Computed properties of Sn4AsIBr4 (Cm)

This crystal was built from Pb4AsI5 (C2/m) by replacing Pb by Sn, then replacing 80% of the I by Br in an ordered pattern.

How was it computed?
We optimised the atoms and lattice with plane-wave HSE06 in our DFT code, keeping the symmetry. We then ran G0W0@HSE06 (VASP) on the result.

Computing times, on virtual CPUs of a shared Intel Xeon server
Method | k-points | One run
HSE06 (our DFT code) | 4×2×4 | 5.7 min on 2 CPUs
r2SCAN (our DFT code) | 6×3×6 | 6.1 min on 2 CPUs
G0W0@HSE06 (VASP) | 2×1×2 | not given
evGW0@PBEsol (VASP) | 2×1×2 | not given
One run is the wall time to compute the 10-atom cell from scratch, at fixed geometry with those k-points, plus any analysis of its bands, orbitals and charges, which differs between methods. Semilocal runs correct the energies, forces and stresses of HSE06 (our DFT code) for a coarse k-mesh, and a single run's time leaves them out.

The G0W0@HSE06 gap is rough, as its basis and k-mesh aren't fully converged. Spin-orbit coupling is left out of the properties listed below, though the crystal holds I. The formation energy's elemental references include the Br2 molecule and the I2 molecule. The HSE06 k-mesh is coarse, which can put its gap about 0.05 eV off.

Where are the atoms?
{"space_group": "Cm (No. 8)", "abc_angstrom": [19.401, 4.338, 8.812], "angles": [90, 104.31, 90], "sites": [["As", "2a", 0.001, 0, 0.9938], ["Br", "2a", 0.002, 0, 0.4777], ["Br", "2a", 0.6634, 0, 0.8615], ["Br", "2a", 0.3404, 0, 0.1524], ["Br", "2a", 0.6552, 0, 0.326], ["I", "2a", 0.3349, 0, 0.6539], ["Sn", "2a", 0.8482, 0, 0.9179], ["Sn", "2a", 0.1531, 0, 0.0921], ["Sn", "2a", 0.4996, 0, 0.2472], ["Sn", "2a", 0.5022, 0, 0.7773]]}

What does the calculation predict?
Band gap (eV): HSE06 gives 0.96, G0W0@HSE06 gives 1.25
Formation energy (eV/atom): HSE06 gives −0.565
Volume per atom (Å³): HSE06 gives 35.93

In HSE06 the gap is direct. The self-consistent evGW0@PBEsol in the program VASP gives a band gap of 1.03 eV. PBEsol in our DFT code disagrees on the band gap, giving 0.23 eV.

What is known of its stability?
At 0 K, HSE06 finds it unstable, with imaginary vibration at the zone centre (down to 36i cm⁻¹), though PBEsol in our DFT code finds no imaginary vibration at the zone centre.